Pb6Sn2TeS3Se4 (Cm)

Pb6Sn2TeS3Se4 was modelled from Pb3SnS2Se2 (R-3m; itself made from PbS by substitution) by replacing 25% of the S by Te in an ordered pattern.

How was it computed?
r2SCAN: meta-GGA DFT (VASP), gave the structure
PBEsol: plane-wave DFT (VASP), relaxed for itself

Computing times, on virtual CPUs of a shared Intel Xeon server
Method | k-points | One run
r2SCAN (VASP) | 5×3×5 | not given
r2SCAN (GPAW) | 5×3×5 | 25 min on 8 CPUs
PBEsol (VASP) | 5×3×5 | not given
HSE06 (VASP) | 3×2×3 | not given
G0W0@r2SCAN (VASP) | 3×2×3 | not given
evGW@r2SCAN (VASP) | 2×1×2 | not given
One run is the wall time to compute the 16-atom cell from scratch, at fixed geometry with those k-points, plus any analysis of its bands, orbitals and charges, which differs between methods.

Spin-orbit coupling is left out of the properties listed below, though the crystal holds Pb and Te. The formation energy's elemental references include the S8 molecule.

What does the calculation predict?
Band gap (eV): r2SCAN gives 0.59, PBEsol gives 0.09
Formation energy (eV/atom): r2SCAN gives −0.577, PBEsol gives −0.486
Volume per atom (Å³): r2SCAN gives 28.90, PBEsol gives 27.47
Harmonic-mean electron mass (m_e): r2SCAN gives 0.187

In r2SCAN the gap is direct in this ordered cell; the valence edge is mainly Se p, Pb s and S p. evGW@r2SCAN tends to overestimate gaps. The self-consistent evGW@r2SCAN in the program VASP gives a band gap of 0.50 eV.

What is known of its stability?
At 0 K, the machine-learned potential SevenNet-0 finds it unstable, with imaginary vibration at the zone centre (down to 37i cm⁻¹). Its r2SCAN energy of mixing from Pb3SnS2Se2 and Pb3SnTe2Se2 in the R-3m structure is +6 meV/atom.

Where are the atoms?
data_Pb6Sn2TeS3Se4
_symmetry_space_group_name_H-M 'Cm'
_symmetry_Int_Tables_number 8
_cell_length_a 28.248
_cell_length_b 4.313
_cell_length_c 7.617
_cell_angle_alpha 90
_cell_angle_beta 94.92
_cell_angle_gamma 90
loop_
_atom_site_label
_atom_site_fract_x
_atom_site_fract_y
_atom_site_fract_z
Te1 0.9416 0 0.3094
S1 0.4429 0 0.793
S2 0.0606 0 0.6886
S3 0.5596 0 0.1527
Se1 0.1849 0 0.0576
Se2 0.6818 0 0.5409
Se3 0.8081 0 0.9245
Se4 0.3143 0 0.4315
Sn1 0.008 0 0.0022
Sn2 0.5034 0 0.5465
Pb1 0.3731 0 0.1319
Pb2 0.8809 0 0.646
Pb3 0.6228 0 0.8825
Pb4 0.1201 0 0.379
Pb5 0.2477 0 0.7554
Pb6 0.7502 0 0.2581